Relaxed structures: HfZrO4

In HfZrO4, every O atom was replaced by S or Se. Each began in the structure of HfZrO4, and the atoms and the lattice relaxed within its symmetry.

HfZrS4 (P21/m), relaxed in PBE (VASP):
{"group": "P2_1/m", "cell": {"a": 6.981, "b": 3.83, "c": 9.475, "beta": 105.09}, "sites": [["Hf", "2e", 0.2073, 0.75, 0.4327], ["S", "2e", 0.0791, 0.75, 0.1481], ["S", "2e", 0.1655, 0.25, 0.5985], ["S", "2e", 0.3313, 0.75, 0.8973], ["S", "2e", 0.4227, 0.25, 0.3555], ["Zr", "2e", 0.2954, 0.25, 0.0681]]}

HfZrSe4 (P21/m), relaxed in PBE (VASP):
{"group": "P2_1/m", "cell": {"a": 7.383, "b": 3.955, "c": 10.016, "beta": 104.56}, "sites": [["Hf", "2e", 0.2046, 0.75, 0.4299], ["Se", "2e", 0.0774, 0.75, 0.1474], ["Se", "2e", 0.167, 0.25, 0.6016], ["Se", "2e", 0.3295, 0.75, 0.8939], ["Se", "2e", 0.4241, 0.25, 0.3556], ["Zr", "2e", 0.2983, 0.25, 0.0702]]}
